CsLiTiF6 (P312)

The starting structure is a calculated one from the Alexandria database (agm005068595).

Method
Our DFT code relaxed the cell in r2SCAN, with our DFT code's soft PAW datasets, plane waves to 500 eV, Gaussian smearing of 0.02 eV. That geometry also served for the hybrid HSE06 (VASP). A copy was also relaxed with PBEsol (our DFT code) and the machine-learned potential SevenNet-0.

Computing times, on virtual CPUs of a shared AMD EPYC server
Method | k-points | One run
r2SCAN (our DFT code) | 5×5×4 | 27 s on 1 CPU
PBEsol (our DFT code) | 5×5×4 | 19 s on 1 CPU
MS2 (GPAW) | 5×5×4 | not given
MVS (VASP) | 5×5×4 | not given
DSH (VASP) | 3×3×2 | not given
HSE06 (VASP) | 3×3×2 | not given
HSE06+BSE (VASP) | 4×4×3 | not given
SevenNet-0 | n/a | under 1 s on 1 CPU
One run is the wall time to compute the 9-atom cell from scratch, at fixed geometry with those k-points, plus any analysis of its bands, orbitals and charges, which differs between methods. One run of DSH (VASP) leaves out the run for its permittivity. The time of a method with +BSE in its name includes its semilocal bands and screening, but not the run whose gap it borrows.

Properties
Property | r2SCAN | HSE06 | PBEsol | SevenNet-0
Band gap (eV) | 5.46 | 7.03 | 4.96 | n/a
Formation energy (eV/atom) | −3.515 | n/a | −3.283 | −3.249
Volume per atom (Å³) | 17.21 | n/a | 17.18 | 17.93
Mean static permittivity | 6.3 | n/a | 6.9 | n/a
Bulk modulus (GPa) | n/a | n/a | 25 | 24
Harmonic-mean hole mass (m_e) | 2.42 | n/a | 2.42 | n/a

In r2SCAN the gap is direct; the valence edge is mainly F p; the conduction edge is mainly Ti d. The hybrid DSH in the program VASP disagrees on the band gap, giving 11.28 eV. LDA in the program Quantum ESPRESSO disagrees on the volume per atom, giving 15.81 Å³. Excitons were added by the Bethe-Salpeter equation (HSE06+BSE, in VASP), on PBEsol bands moved rigidly to the gap of HSE06. In tests, such excitons' binding energies lay up to 35% above those of published calculations. The ions are held still. In a polar crystal their screening weakens the real binding, at times severalfold if it is well under 1 eV. The equation's k-mesh and limited bands can put its refractive index 5% off, or 10% near the absorption edge. HSE06's gap is often 1 to 3 eV too narrow in a wide-gap crystal, and about 1 eV in a thin film, which puts the excitons too low by as much, and an index up to 15% too high. In HSE06+BSE, the lowest direct exciton's binding energy is 3.74 eV, the lowest bright exciton's energy is 4.19 eV and the mean refractive index at 589 nm is 1.59. The binding energy counts from the smallest direct gap, and that exciton is dark or weak.

Stability
At 0 K, r2SCAN finds no imaginary vibration at the zone centre.

Structure
The crystal is trigonal (P312). Its primitive cell in POSCAR format:
CsLiTiF6
1.0
5.2511 0 0
-2.6255 4.5476 0
0 0 6.4866
Li F Ti Cs
1 6 1 1
Direct
0.3333 0.6667 0.5
0.4005 0.0215 0.333
0.9785 0.379 0.333
0.621 0.5995 0.333
0.9785 0.5995 0.667
0.621 0.0215 0.667
0.4005 0.379 0.667
0.6667 0.3333 0.5
0 0 0

Cs has 6 F at 2.98 Å; Li has 6 F at 2.03 Å; Ti has 6 F at 1.88 Å.